Relaxed structures: Hf4ZrC2N3

Biaxial strain was applied to Hf4ZrC2N3 in the (001) plane. Positive strain is tensile. Indices refer to the conventional cell of the ordered crystal (Imm2). The atoms and the rest of the lattice relaxed, so that the only stress is the imposed one.

Hf4ZrC2N3 (Imm2), -3% biaxial strain in the (001) plane, relaxed in PBE (VASP):
{"group": "Imm2", "cell": {"a": 3.154, "b": 4.45, "c": 16.557}, "sites": [["C", "2b", 0, 0.5, 0.0018], ["C", "2b", 0, 0.5, 0.7981], ["Hf", "2a", 0, 0, 0.2018], ["Hf", "2a", 0, 0, 0.4], ["Hf", "2a", 0, 0, 0.5983], ["Hf", "2a", 0, 0, 0.9988], ["N", "2b", 0, 0.5, 0.1975], ["N", "2b", 0, 0.5, 0.4027], ["N", "2b", 0, 0.5, 0.6], ["Zr", "2a", 0, 0, 0.8011]]}

Hf4ZrC2N3 (Imm2), -1.5% biaxial strain in the (001) plane, relaxed in PBE (VASP):
{"group": "Imm2", "cell": {"a": 3.203, "b": 4.519, "c": 16.395}, "sites": [["C", "2b", 0, 0.5, 0.0018], ["C", "2b", 0, 0.5, 0.7981], ["Hf", "2a", 0, 0, 0.2018], ["Hf", "2a", 0, 0, 0.4], ["Hf", "2a", 0, 0, 0.5984], ["Hf", "2a", 0, 0, 0.9988], ["N", "2b", 0, 0.5, 0.1977], ["N", "2b", 0, 0.5, 0.4027], ["N", "2b", 0, 0.5, 0.5998], ["Zr", "2a", 0, 0, 0.801]]}

Hf4ZrC2N3 (Imm2), +1.5% biaxial strain in the (001) plane, relaxed in PBE (VASP):
{"group": "Imm2", "cell": {"a": 3.301, "b": 4.656, "c": 16.117}, "sites": [["C", "2b", 0, 0.5, 0.0018], ["C", "2b", 0, 0.5, 0.798], ["Hf", "2a", 0, 0, 0.2017], ["Hf", "2a", 0, 0, 0.4], ["Hf", "2a", 0, 0, 0.5986], ["Hf", "2a", 0, 0, 0.9987], ["N", "2b", 0, 0.5, 0.1982], ["N", "2b", 0, 0.5, 0.4026], ["N", "2b", 0, 0.5, 0.5995], ["Zr", "2a", 0, 0, 0.801]]}

Hf4ZrC2N3 (Imm2), +3% biaxial strain in the (001) plane, relaxed in PBE (VASP):
{"group": "Imm2", "cell": {"a": 3.349, "b": 4.725, "c": 15.999}, "sites": [["C", "2b", 0, 0.5, 0.0018], ["C", "2b", 0, 0.5, 0.798], ["Hf", "2a", 0, 0, 0.2017], ["Hf", "2a", 0, 0, 0.4], ["Hf", "2a", 0, 0, 0.5987], ["Hf", "2a", 0, 0, 0.9987], ["N", "2b", 0, 0.5, 0.1984], ["N", "2b", 0, 0.5, 0.4026], ["N", "2b", 0, 0.5, 0.5993], ["Zr", "2a", 0, 0, 0.8009]]}

Hf4ZrC2N3 (Imm2), +3% biaxial strain in the (001) plane, other dimensions held, relaxed in PBE (VASP):
{"group": "Imm2", "cell": {"a": 3.349, "b": 4.725, "c": 16.247}, "sites": [["C", "2b", 0, 0.5, 0.0019], ["C", "2b", 0, 0.5, 0.7979], ["Hf", "2a", 0, 0, 0.2021], ["Hf", "2a", 0, 0, 0.4], ["Hf", "2a", 0, 0, 0.5983], ["Hf", "2a", 0, 0, 0.9985], ["N", "2b", 0, 0.5, 0.1981], ["N", "2b", 0, 0.5, 0.4028], ["N", "2b", 0, 0.5, 0.5993], ["Zr", "2a", 0, 0, 0.801]]}
